Relaxed structures: Ti2IrPtCu2Al2

In Ti2IrPtCu2Al2, one Al atom in 8 was replaced by Si or Pb. All runs used one cell of 32 atoms, in which the atoms and the lattice relaxed.

Ti2IrPtCu2Al2 (P-4m2), relaxed in r2SCAN+rVV10:
{"group": "P-4m2", "cell": {"a": 4.29, "c": 6.079}, "sites": [["Al", "2g", 0, 0.5, 0.7517], ["Cu", "1b", 0.5, 0.5, 0], ["Cu", "1d", 0, 0, 0.5], ["Ir", "1a", 0, 0, 0], ["Pt", "1c", 0.5, 0.5, 0.5], ["Ti", "2g", 0, 0.5, 0.2452]]}

Ti2IrPtCu2Al2 (P-4m2), relaxed in HSE06:
{"group": "P-4m2", "cell": {"a": 4.303, "c": 6.094}, "sites": [["Al", "2g", 0, 0.5, 0.7526], ["Cu", "1b", 0.5, 0.5, 0], ["Cu", "1d", 0, 0, 0.5], ["Ir", "1a", 0, 0, 0], ["Pt", "1c", 0.5, 0.5, 0.5], ["Ti", "2g", 0, 0.5, 0.2437]]}

Si substituting for Al in Ti2IrPtCu2Al2 (P-4m2), 1 in 8, relaxed in r2SCAN:
32
Lattice="4.2993 4.2976 6.0762 -4.2993 4.2976 -6.0762 -4.2993 4.2976 6.0762" pbc="T T T"
Cu -4.299 4.324 -3.028
Pt -6.412 6.446 -3.017
Pt -2.187 6.446 -3.017
Ti -2.147 4.3 -1.493
Si -4.299 6.446 -1.48
Ir -4.299 4.327 -0.027
Ir 0 4.302 0.002
Cu -2.127 6.446 0.003
Ir -4.299 8.565 -0.027
Ir 0 8.591 0.002
Ti 0 2.149 1.48
Al -2.153 4.294 1.507
Ti -4.299 6.446 1.477
Ti 0 6.446 1.505
Al -6.446 8.598 1.507
Al -2.153 8.598 1.507
Cu -4.299 4.312 3.035
Cu 0 4.271 3.049
Pt -6.441 6.446 3.039
Pt -2.158 6.446 3.039
Cu -4.299 8.58 3.035
Ti -2.152 4.295 4.583
Ti 2.152 4.295 4.584
Al -4.299 6.446 4.571
Al 0 6.446 4.565
Ti -2.152 8.597 4.583
Al -4.299 10.744 4.558
Cu -2.144 6.446 6.068
Cu 2.144 6.446 6.068
Cu -2.173 10.744 6.08
Ti 0 6.446 7.575
Al -2.147 8.592 7.583

Si substituting for Al in Ti2IrPtCu2Al2 (P-4m2), 1 in 8, relaxed in PBEsol:
32
Lattice="4.282 4.2796 6.0539 -4.282 4.2796 -6.0539 -4.282 4.2796 6.0539" pbc="T T T"
Cu -4.282 4.308 -3.015
Pt -6.384 6.419 -3.005
Pt -2.18 6.419 -3.005
Ti -2.138 4.282 -1.488
Si -4.282 6.419 -1.475
Ir -4.282 4.31 -0.029
Ir 0 4.284 0.001
Cu -2.114 6.419 0.004
Ir -4.282 8.529 -0.029
Ir 0 8.554 0.001
Ti 0 2.14 1.474
Al -2.144 4.276 1.503
Ti -4.282 6.419 1.471
Ti 0 6.419 1.503
Al -6.42 8.563 1.503
Al -2.144 8.563 1.503
Cu -4.282 4.295 3.023
Cu 0 4.251 3.039
Pt -6.414 6.419 3.027
Pt -2.15 6.419 3.027
Cu -4.282 8.543 3.023
Al 0 6.419 4.546
Al -4.282 10.699 4.537
Ti -2.144 4.277 4.566
Ti 2.144 4.277 4.566
Al -4.282 6.419 4.554
Ti -2.144 8.561 4.566
Cu -2.132 6.419 6.046
Cu 2.132 6.419 6.046
Cu -2.168 10.699 6.058
Ti 0 6.419 7.549
Al -2.138 8.555 7.557

Si substituting for Al in Ti2IrPtCu2Al2 (P-4m2), 1 in 8, relaxed in r2SCAN+rVV10:
32
Lattice="4.2868 4.2853 6.0618 -4.2868 4.2853 -6.0618 -4.2868 4.2853 6.0618" pbc="T T T"
Cu -4.287 4.308 -3.021
Pt -6.395 6.428 -3.011
Pt -2.178 6.428 -3.011
Ti -2.141 4.287 -1.49
Si -4.287 6.428 -1.479
Ir -4.287 4.316 -0.026
Ir 0 4.288 0.002
Cu -2.125 6.428 0.002
Ir -4.287 8.54 -0.026
Ir 0 8.568 0.002
Ti 0 2.143 1.479
Al -2.146 4.283 1.504
Ti -4.287 6.428 1.477
Ti 0 6.428 1.5
Al -6.427 8.573 1.504
Al -2.146 8.573 1.504
Cu -4.287 4.296 3.028
Cu 0 4.263 3.041
Pt -6.425 6.428 3.032
Pt -2.149 6.428 3.032
Cu -4.287 8.56 3.028
Al -4.287 10.713 4.548
Ti -2.146 4.283 4.572
Ti 2.146 4.283 4.572
Al -4.287 6.428 4.558
Al 0 6.428 4.556
Ti -2.146 8.573 4.572
Cu -2.14 6.428 6.054
Cu 2.14 6.428 6.054
Cu -2.162 10.713 6.064
Ti 0 6.428 7.556
Al -2.14 8.568 7.566

Si substituting for Al in Ti2IrPtCu2Al2 (P-4m2), 1 in 8, relaxed in HSE06:
32
Lattice="4.2998 4.2984 6.0749 -4.2998 4.2984 -6.0749 -4.2998 4.2984 6.0749" pbc="T T T"
Cu -4.3 4.313 -3.032
Pt -6.416 6.448 -3.015
Pt -2.184 6.448 -3.015
Ti -2.147 4.301 -1.485
Si -4.3 6.448 -1.478
Cu -2.147 2.149 -0.01
Ir -4.3 4.329 -0.025
Ir 0 4.3 0.003
Cu -2.126 6.448 0.004
Ir -4.3 8.567 -0.025
Ir 0 8.596 0.003
Ti 0 2.149 1.478
Al -2.153 4.296 1.502
Ti -4.3 6.448 1.471
Ti 0 6.448 1.495
Al -6.447 8.599 1.502
Al -2.153 8.599 1.502
Cu -4.3 4.308 3.034
Cu 0 4.283 3.043
Pt -6.445 6.448 3.04
Pt -2.155 6.448 3.039
Cu -4.3 8.588 3.034
Ti -2.152 4.296 4.589
Ti 2.152 4.296 4.589
Al -4.3 6.448 4.571
Al 0 6.448 4.571
Ti -2.152 8.6 4.589
Al -4.3 10.746 4.565
Cu -2.153 6.448 6.065
Cu -2.174 10.746 6.079
Ti 0 6.448 7.563
Al -2.147 8.595 7.577

Pb substituting for Al in Ti2IrPtCu2Al2 (P-4m2), 1 in 8, relaxed in r2SCAN:
32
Lattice="4.3343 4.3333 6.1355 -4.3343 4.3333 -6.1355 -4.3343 4.3333 6.1355" pbc="T T T"
Pt -2.162 2.167 -3.057
Pb -4.334 6.5 -1.556
Ti -2.159 4.322 -1.498
Cu -2.168 2.167 0.004
Cu -2.037 6.5 0.082
Ti 0 2.167 1.485
Al -2.17 4.334 1.524
Ti -4.334 6.5 1.514
Ti 0 6.5 1.508
Al -6.499 8.666 1.524
Al -2.17 8.666 1.524
Cu 0 4.465 2.967
Cu 0 8.535 2.967
Pt -2.172 6.5 3.078
Cu -4.334 8.671 3.073
Ti -2.176 4.344 4.637
Ti 2.176 4.344 4.637
Al -4.334 6.5 4.611
Al 0 6.5 4.62
Ti -2.176 8.656 4.637
Al -4.334 10.833 4.615
Ir -4.334 4.345 6.131
Cu -2.167 6.5 6.139
Ir -4.334 8.655 6.131
Ir 0 4.424 6.212
Ir 0 8.576 6.212
Cu -2.298 10.833 6.218
Ti 0 6.5 7.64
Al -2.165 8.667 7.659
Pt -2.049 6.5 9.131
Pt 2.049 6.5 9.131
Cu 0 8.663 9.209

Pb substituting for Al in Ti2IrPtCu2Al2 (P-4m2), 1 in 8, relaxed in PBEsol:
32
Lattice="4.3152 4.3143 6.1122 -4.3152 4.3143 -6.1122 -4.3152 4.3143 6.1122" pbc="T T T"
Pt -2.153 2.157 -3.046
Ti -2.152 4.307 -1.494
Pb -4.315 6.471 -1.55
Cu -2.154 2.157 0.002
Cu -2.029 6.471 0.081
Ti 0 2.157 1.486
Al -2.16 4.315 1.519
Ti -4.315 6.471 1.505
Ti 0 6.471 1.502
Al -6.471 8.628 1.519
Al -2.16 8.628 1.519
Cu 0 4.444 2.957
Cu 0 8.499 2.957
Pt -2.162 6.471 3.066
Cu -4.315 8.63 3.062
Ti -2.163 4.322 4.618
Ti 2.163 4.322 4.618
Al -4.315 6.471 4.592
Al 0 6.471 4.602
Ti -2.163 8.621 4.618
Al -4.315 10.786 4.598
Ir -4.315 4.326 6.108
Cu -2.161 6.471 6.114
Ir -4.315 8.617 6.108
Ir 0 4.405 6.189
Ir 0 8.538 6.189
Cu -2.286 10.786 6.193
Ti 0 6.471 7.612
Al -2.156 8.629 7.631
Pt -2.04 6.471 9.097
Pt 2.04 6.471 9.097
Cu 0 8.627 9.174

Pb substituting for Al in Ti2IrPtCu2Al2 (P-4m2), 1 in 8, relaxed in r2SCAN+rVV10:
32
Lattice="4.3214 4.3198 6.1195 -4.3214 4.3198 -6.1195 -4.3214 4.3198 6.1195" pbc="T T T"
Pt -2.157 2.16 -3.049
Pb -4.321 6.48 -1.553
Ti -2.153 4.31 -1.495
Cu -2.16 2.16 0.004
Cu -2.034 6.48 0.081
Ti 0 2.16 1.483
Al -2.163 4.321 1.52
Ti -4.321 6.48 1.511
Ti 0 6.48 1.504
Al -6.48 8.639 1.52
Al -2.163 8.639 1.52
Cu 0 4.448 2.963
Cu 0 8.511 2.963
Pt -2.164 6.48 3.07
Cu -4.321 8.644 3.066
Ti -2.168 4.329 4.624
Ti 2.168 4.329 4.624
Al -4.321 6.48 4.598
Al 0 6.48 4.608
Ti -2.168 8.63 4.624
Al -4.321 10.8 4.604
Ir -4.321 4.33 6.114
Cu -2.161 6.48 6.123
Ir -4.321 8.629 6.114
Ir 0 4.408 6.195
Ir 0 8.552 6.195
Cu -2.287 10.8 6.201
Ti 0 6.48 7.62
Al -2.159 8.64 7.639
Pt -2.043 6.48 9.107
Pt 2.043 6.48 9.107
Cu 0 8.635 9.185

Pb substituting for Al in Ti2IrPtCu2Al2 (P-4m2), 1 in 8, relaxed in HSE06:
32
Lattice="4.3325 4.3293 6.1405 -4.3325 4.3293 -6.1405 -4.3325 4.3293 6.1405" pbc="T T T"
Pt -2.166 2.165 -3.062
Pb -4.332 6.494 -1.559
Ti -2.153 4.313 -1.492
Cu -2.049 6.494 0.073
Ti 0 2.165 1.468
Al -2.171 4.328 1.519
Ti -4.332 6.494 1.513
Ti 0 6.494 1.505
Al -6.494 8.66 1.519
Al -2.171 8.66 1.519
Cu 0 4.446 2.981
Cu 0 8.542 2.981
Pt -2.166 6.494 3.079
Cu -4.332 8.668 3.073
Ti -2.18 4.345 4.649
Ti 2.18 4.345 4.649
Al -4.332 6.494 4.619
Al 0 6.494 4.63
Ti -2.18 8.642 4.649
Al -4.332 10.823 4.617
Ir -4.332 4.336 6.138
Ir -4.332 8.652 6.138
Ir 0 4.409 6.21
Cu -2.152 6.494 6.153
Cu 2.152 6.494 6.153
Ir 0 8.579 6.21
Cu -2.284 10.823 6.213
Ti 0 6.494 7.642
Al -2.161 8.657 7.66
Pt -2.059 6.494 9.145
Pt 2.059 6.494 9.145
Cu 0 8.649 9.214
